Crystal record: Sc2Sb2S3Te3 (Pm)

Sc2Sb2S3Te3 was built from Bi2Sb2S3Te3 (Pm; itself made from Bi2Te3 by substitution) by replacing Bi by Sc.

Structure relaxed by HSE06+D3 in the program VASP. Relaxed separately: r2SCAN+D3(BJ) (VASP) and the machine-learned potential PET-OMAD-S+D3(BJ).

Computing times, on virtual CPUs of a shared Intel Xeon server
Method | k-points | One run
HSE06+D3 (VASP) | 3×4×2 | 13 min on 16 CPUs
r2SCAN+D3(BJ) (VASP) | 4×6×3 | 3.5 min on 2 CPUs
r2SCAN (VASP) | 4×6×3 | 6.4 min on 1 CPU
sX-LDA (VASP) | 2×3×2 | 9.5 min on 4 CPUs
PET-OMAD-S+D3(BJ) | n/a | under 1 s on 1 CPU
One run is the wall time to compute the 10-atom cell from scratch, at fixed geometry with those k-points, plus any analysis of its bands, orbitals and charges, which differs between methods. Semilocal runs correct the energies, forces and stresses of HSE06+D3 (VASP) for a coarse k-mesh, and a single run's time leaves them out.

Spin-orbit coupling is left out of the properties listed below, though the crystal holds Sb and Te. The formation energy's elemental references include the S8 molecule. HSE06+D3 (VASP): In tests on layered crystals, this functional mostly had a layer's own lattice within 1%, but put the layers 2 to 3% too far apart. The HSE06+D3 k-mesh is coarse, which can put its gap about 0.05 eV off.

data_Sc2Sb2S3Te3
_symmetry_space_group_name_H-M 'Pm'
_symmetry_Int_Tables_number 6
_cell_length_a 6.91
_cell_length_b 3.938
_cell_length_c 10.422
_cell_angle_alpha 90
_cell_angle_beta 104.42
_cell_angle_gamma 90
loop_
_atom_site_label
_atom_site_fract_x
_atom_site_fract_y
_atom_site_fract_z
S1 0.9953 0 0.9938
S2 0.1998 0 0.707
S3 0.2631 0.5 0.3215
Sb1 0.5784 0 0.7962
Sb2 0.4065 0 0.2081
Te1 0.8221 0 0.3368
Te2 0.5027 0.5 0.0087
Te3 0.7096 0.5 0.6349
Sc1 0.1008 0.5 0.8338
Sc2 0.9218 0.5 0.1592

Property | HSE06+D3 | r2SCAN+D3(BJ) | PET-OMAD-S+D3(BJ)
Band gap (eV) | 0.57 | 0.26 | n/a
Formation energy (eV/atom) | n/a | −0.979 | −0.893
Volume per atom (Å³) | 27.47 | 27.37 | 24.78
Bulk modulus (GPa) | n/a | n/a | 37

In HSE06+D3 the gap is indirect.

At 0 K, PET-OMAD-S+D3(BJ) finds no imaginary vibration in a supercell of 80 atoms.